Computed properties of Be2Hg8Se6Te3S (C2)

Be2Hg8Se6Te3S was derived from BeZn4Se3Te2 (Imm2; itself made from ZnSe by substitution) by replacing Zn by Hg, then replacing 25% of the Te by S in an ordered pattern.

The geometry is from r2SCAN (VASP, 450 eV cutoff) under symmetry constraints. Single-point runs followed with the hybrid HSE06 (VASP). Values from PBEsol (Quantum ESPRESSO) follow a separate relaxation.

Computing times, on virtual CPUs of a shared Intel Xeon server
Method | k-points | One run
r2SCAN (VASP) | 4×4×4 | not given
r2SCAN (GPAW) | 4×4×4 | 23 min on 8 CPUs
PBEsol (Quantum ESPRESSO) | 4×4×4 | not given
OFR2 (VASP) | 4×4×4 | not given
B1WC (VASP) | 2×2×2 | not given
HSE06 (VASP) | 2×2×2 | not given
One run is the wall time to compute the 20-atom cell from scratch, at fixed geometry with those k-points, plus any analysis of its bands, orbitals and charges, which differs between methods.

Spin-orbit coupling is left out of the properties listed below, though the crystal holds Hg and Te. The formation energy's elemental references include the S8 molecule.

Property | Method and value
Band gap (eV) | r2SCAN gives 0.00, HSE06 gives 0.24, PBEsol gives 0.00
Formation energy (eV/atom) | r2SCAN gives −0.268, PBEsol gives −0.205
Volume per atom (Å³) | r2SCAN gives 28.20, PBEsol gives 27.49

It has no band gap in r2SCAN.

At 0 K, the machine-learned potential PET-OMAD-S finds a vibration that is very soft or unstable. Its r2SCAN energy of mixing from BeHg4Se3Te2 and BeHg4Se3S2 in the Imm2 structure is +9 meV/atom.

Monoclinic, C2 (No. 5), with a = 6.014 Å, b = 31.191 Å, c = 6.014 Å, β = 90.6°
Be 4c (0.245, 0.6443, 0.244)
Hg 4c (0.233, 0.2447, 0.268), 4c (0.237, 0.3503, 0.734), 4c (0.258, 0.4540, 0.239), 4c (0.254, 0.0574, 0.261)
Se 2b (0, 0.9021, 1/2), 2a (0, 0.4015, 0), 2b (0, 0.5033, 1/2), 2a (0, 0.0073, 0), 2b (0, 0.1104, 1/2), 2a (0, 0.6087, 0)
S 2b (0, 0.2972, 1/2)
Te 2a (0, 0.7968, 0), 2b (0, 0.6854, 1/2), 2a (0, 0.1857, 0)